Relaxed structures: SnGe9Si2

In SnGe9Si2, one Sn atom in 4 was replaced by In or Sb. All runs used one cell of 48 atoms, in which the atoms and the lattice relaxed.

SnGe9Si2 (P-4m2), relaxed in LDA (CP2K):
{"group": "P-4m2", "cell": {"a": 3.981, "c": 16.844}, "sites": [["Ge", "1d", 0, 0, 0.5], ["Ge", "2e", 0, 0, 0.176], ["Ge", "2f", 0.5, 0.5, 0.3411], ["Ge", "2g", 0, 0.5, 0.0941], ["Ge", "2g", 0, 0.5, 0.7416], ["Si", "2g", 0, 0.5, 0.4203], ["Sn", "1b", 0.5, 0.5, 0]]}

In substituting for Sn in SnGe9Si2 (P-4m2), 1 in 4, relaxed in r2SCAN (our DFT code):
{"group": "I-4m2", "cell": {"a": 8.039, "c": 34.486}, "sites": [["Ge", "4e", 0, 0, 0.1709], ["Ge", "4e", 0, 0, 0.3283], ["Ge", "4f", 0, 0.5, 0.1712], ["Ge", "4f", 0, 0.5, 0.671], ["Ge", "8h", 0.2499, 0.2501, 0.75], ["Ge", "8i", 0, 0.2471, 0.9515], ["Ge", "8i", 0, 0.2483, 0.6303], ["Ge", "8i", 0, 0.2504, 0.4526], ["Ge", "8i", 0, 0.2507, 0.1297], ["Ge", "16j", 0.2487, 0.2498, 0.5887], ["In", "2a", 0, 0, 0], ["Si", "8i", 0, 0.25, 0.7896], ["Si", "8i", 0, 0.2502, 0.2894], ["Sn", "2b", 0, 0, 0.5], ["Sn", "4f", 0, 0.5, 0.5004]]}

In substituting for Sn in SnGe9Si2 (P-4m2), 1 in 4, relaxed in PBEsol (our DFT code):
{"group": "I-4m2", "cell": {"a": 8.034, "c": 34.464}, "sites": [["Ge", "4e", 0, 0, 0.171], ["Ge", "4e", 0, 0, 0.3281], ["Ge", "4f", 0, 0.5, 0.1714], ["Ge", "4f", 0, 0.5, 0.6711], ["Ge", "8h", 0.2499, 0.2501, 0.75], ["Ge", "8i", 0, 0.2469, 0.9514], ["Ge", "8i", 0, 0.2483, 0.6305], ["Ge", "8i", 0, 0.2503, 0.4526], ["Ge", "8i", 0, 0.2507, 0.1299], ["Ge", "16j", 0.2487, 0.2495, 0.5888], ["In", "2a", 0, 0, 0], ["Si", "8i", 0, 0.25, 0.7895], ["Si", "8i", 0, 0.2502, 0.2892], ["Sn", "2b", 0, 0, 0.5], ["Sn", "4f", 0, 0.5, 0.5003]]}

In substituting for Sn in SnGe9Si2 (P-4m2), 1 in 4, relaxed in LDA (CP2K):
{"group": "I-4m2", "cell": {"a": 7.93, "c": 33.965}, "sites": [["Ge", "4e", 0, 0, 0.1705], ["Ge", "4e", 0, 0, 0.3286], ["Ge", "4f", 0, 0.5, 0.1709], ["Ge", "4f", 0, 0.5, 0.6706], ["Ge", "8h", 0.2499, 0.2501, 0.75], ["Ge", "8i", 0, 0.2478, 0.9517], ["Ge", "8i", 0, 0.248, 0.63], ["Ge", "8i", 0, 0.2502, 0.453], ["Ge", "8i", 0, 0.2508, 0.1294], ["Ge", "16j", 0.2485, 0.2495, 0.5884], ["In", "2a", 0, 0, 0], ["Si", "8i", 0, 0.25, 0.7898], ["Si", "8i", 0, 0.2502, 0.2895], ["Sn", "2b", 0, 0, 0.5], ["Sn", "4f", 0, 0.5, 0.5003]]}

Sb substituting for Sn in SnGe9Si2 (P-4m2), 1 in 4, relaxed in r2SCAN (our DFT code):
{"group": "I-4m2", "cell": {"a": 8.101, "c": 34.178}, "sites": [["Ge", "4e", 0, 0, 0.1716], ["Ge", "4e", 0, 0, 0.3289], ["Ge", "4f", 0, 0.5, 0.1716], ["Ge", "4f", 0, 0.5, 0.6715], ["Ge", "8h", 0.25, 0.25, 0.25], ["Ge", "8i", 0, 0.2482, 0.4522], ["Ge", "8i", 0, 0.2498, 0.1304], ["Ge", "8i", 0, 0.2515, 0.6299], ["Ge", "8i", 0, 0.2552, 0.9518], ["Ge", "16j", 0.2486, 0.2513, 0.411], ["Sb", "2a", 0, 0, 0], ["Si", "8i", 0, 0.2497, 0.2894], ["Si", "8i", 0, 0.2501, 0.7893], ["Sn", "2b", 0, 0, 0.5], ["Sn", "4f", 0, 0.5, 0.0013]]}

Sb substituting for Sn in SnGe9Si2 (P-4m2), 1 in 4, relaxed in PBEsol (our DFT code):
{"group": "I-4m2", "cell": {"a": 8.101, "c": 34.096}, "sites": [["Ge", "4e", 0, 0, 0.1718], ["Ge", "4e", 0, 0, 0.3289], ["Ge", "4f", 0, 0.5, 0.1717], ["Ge", "4f", 0, 0.5, 0.6717], ["Ge", "8h", 0.2499, 0.2501, 0.25], ["Ge", "8i", 0, 0.248, 0.4521], ["Ge", "8i", 0, 0.2498, 0.1306], ["Ge", "8i", 0, 0.2518, 0.63], ["Ge", "8i", 0, 0.2553, 0.9518], ["Ge", "16j", 0.2486, 0.2513, 0.0891], ["Sb", "2a", 0, 0, 0], ["Si", "8i", 0, 0.2496, 0.2894], ["Si", "8i", 0, 0.2501, 0.7892], ["Sn", "2b", 0, 0, 0.5], ["Sn", "4f", 0, 0.5, 0.0014]]}

Sb substituting for Sn in SnGe9Si2 (P-4m2), 1 in 4, relaxed in LDA (CP2K):
{"group": "I-4m2", "cell": {"a": 7.995, "c": 33.567}, "sites": [["Ge", "4e", 0, 0, 0.1713], ["Ge", "4e", 0, 0, 0.3292], ["Ge", "4f", 0, 0.5, 0.1713], ["Ge", "4f", 0, 0.5, 0.6713], ["Ge", "8h", 0.2499, 0.2501, 0.25], ["Ge", "8i", 0, 0.2481, 0.4525], ["Ge", "8i", 0, 0.2499, 0.1302], ["Ge", "8i", 0, 0.2515, 0.6298], ["Ge", "8i", 0, 0.2562, 0.9519], ["Ge", "16j", 0.2484, 0.2511, 0.4112], ["Sb", "2a", 0, 0, 0], ["Si", "8i", 0, 0.2497, 0.2895], ["Si", "8i", 0, 0.2501, 0.7894], ["Sn", "2b", 0, 0, 0.5], ["Sn", "4f", 0, 0.5, 0.0014]]}
